Crystal record: Sn3PbGe4Si4 (P1)

Sn3PbGe4Si4 was built from SnGeSi (Ima2; itself made from Si by substitution) by replacing 25% of the Sn by Pb in an ordered pattern.

How was it computed?
The geometry is from PBEsol (VASP, 500 eV cutoff). Values from the machine-learned potential PET-MAD-S 1.6 follow a separate relaxation.

Computing times, on virtual CPUs of a shared server
Method | k-points | One run
PBEsol (VASP) | 5×5×5 | 2.7 min on 8 CPUs
PET-MAD-S 1.6 | n/a | under 1 s on 1 CPU
One run is the wall time to compute the 12-atom cell from scratch, at fixed geometry with those k-points, plus any analysis of its bands, orbitals and charges, which differs between methods.

The density of states is a broadened average over interpolated bands, and can be 20% or more from the value at the Fermi level itself.

Where are the atoms?
The crystal is triclinic (P1). Its primitive cell in extended XYZ format, in Å:
12
Lattice="4.0796 5.985 0.0003 4.0659 -5.9759 -0.0005 -2.0396 -2.9929 -6.2977" pbc="T T T"
Si 5.087 -2.342 -3.014
Si 1.018 -2.341 -2.998
Si 3.055 -3.609 -2.958
Si 3.058 2.35 -3.01
Ge 3.049 -5.265 -1.219
Ge 3.056 0.718 -1.229
Ge 1.018 -0.709 -1.217
Ge 5.096 -0.686 -1.274
Pb 3.039 -5.016 -5.218
Sn 3.055 0.959 -5.216
Sn 1.052 -0.981 -5.216
Sn 5.052 -0.981 -5.219

What is known of its stability?
At 0 K, PET-MAD-S 1.6 finds no imaginary vibration at the zone centre. In PBEsol it is unstable against its elements.

What does the calculation predict?
Method | Formation energy (eV/atom) | Volume per atom (Å³) | Bulk modulus (GPa) | Density of states within 0.4 eV of E_F (states/eV per atom)
PBEsol | 0.134 | 25.56 | n/a | 0.18
PET-MAD-S 1.6 | 0.130 | 25.84 | 58 | n/a

It has no band gap in PBEsol.